Relaxed structures: LiNbO3

One point defect at a time was put into LiNbO3: Li vacancy; Nb-on-Li antisite; O interstitial. The perfect cell has 40 atoms. Its lattice was held, and the atoms relaxed.

A neutral Li vacancy in LiNbO3 (R3c), 40-atom cell, spin-polarized, relaxed in PBE:
{"group": "R3", "cell": {"a": 10.38, "c": 14.015}, "sites": [["Li", "3a", 0, 0, 0.2237], ["Li", "9b", 0.1678, 0.3355, 0.0512], ["Li", "9b", 0.1684, 0.3383, 0.5512], ["Nb", "3a", 0, 0, 0], ["Nb", "3a", 0, 0, 0.5018], ["Nb", "9b", 0.1668, 0.3361, 0.8347], ["Nb", "9b", 0.1686, 0.8292, 0.3335], ["O", "9b", 0.0227, 0.3534, 0.9377], ["O", "9b", 0.0237, 0.1681, 0.4338], ["O", "9b", 0.0245, 0.6678, 0.4353], ["O", "9b", 0.0251, 0.8537, 0.9367], ["O", "9b", 0.1369, 0.4605, 0.44], ["O", "9b", 0.1469, 0.6715, 0.9381], ["O", "9b", 0.1602, 0.0176, 0.104], ["O", "9b", 0.1651, 0.1483, 0.5978]]}

A neutral Nb-on-Li antisite in LiNbO3 (R3c), 40-atom cell, spin-polarized, relaxed in PBE:
{"group": "R3", "cell": {"a": 10.38, "c": 14.015}, "sites": [["Li", "3a", 0, 0, 0.2279], ["Li", "9b", 0.1629, 0.8294, 0.0539], ["Li", "9b", 0.1708, 0.8289, 0.5524], ["Nb", "3a", 0, 0, 0.0004], ["Nb", "3a", 0, 0, 0.4977], ["Nb", "3a", 0, 0, 0.696], ["Nb", "9b", 0.1617, 0.3382, 0.3395], ["Nb", "9b", 0.1664, 0.8205, 0.8397], ["O", "9b", 0.0003, 0.3172, 0.2673], ["O", "9b", 0.0225, 0.172, 0.4299], ["O", "9b", 0.0244, 0.6707, 0.4369], ["O", "9b", 0.0249, 0.8537, 0.9382], ["O", "9b", 0.1459, 0.6736, 0.9361], ["O", "9b", 0.1562, 0.4887, 0.439], ["O", "9b", 0.1611, 0.1547, 0.5976], ["O", "9b", 0.1618, 0.0162, 0.1042]]}

A neutral O interstitial in LiNbO3 (R3c), 40-atom cell, relaxed in PBE:
41
Lattice="-5.19 2.9964 -4.6717 0 5.9928 4.6717 5.19 2.9964 -4.6717" pbc="T T T"
Nb -2.528 4.58 -6.995
Li 0.017 6.038 -6.226
O -1.012 4.463 -5.555
O 1.949 5.959 -5.592
O -0.879 7.735 -5.572
Nb 0.035 3.08 -4.659
Li -2.583 4.564 -4.01
Li 2.607 4.56 -3.978
Li -0.001 8.996 -3.991
O -1.613 2.821 -3.303
O 3.609 2.92 -3.253
O -4.524 4.479 -3.269
O 0.637 4.52 -3.342
O -1.643 6.197 -3.269
O 3.558 6.226 -3.286
O 1.001 7.347 -3.26
O -2.013 9.058 -3.327
O 0.914 10.708 -3.267
Nb -2.623 1.543 -2.387
Nb 0.002 6.036 -2.391
Li -2.89 7.54 -1.688
Li 2.606 7.504 -1.692
Li 0.06 2.964 -1.585
O -1.072 7.94 -1.278
O 1.736 5.736 -1.109
O -0.961 4.637 -1.012
O -1.035 1.331 -0.949
O -3.586 5.844 -0.93
O 4.55 7.489 -0.946
O 1.621 9.202 -0.941
O -3.59 9.252 -0.947
O 1.952 2.97 -0.848
O -0.198 7.062 -0.506
Nb -2.552 4.523 -0.07
Nb -0.022 0.024 -0.029
Nb 2.615 4.531 -0.037
Li 0 6.078 1.281
O 1.011 4.361 1.44
O -1.982 5.956 1.433
O 0.958 7.874 1.566
Nb -0.007 2.981 2.298
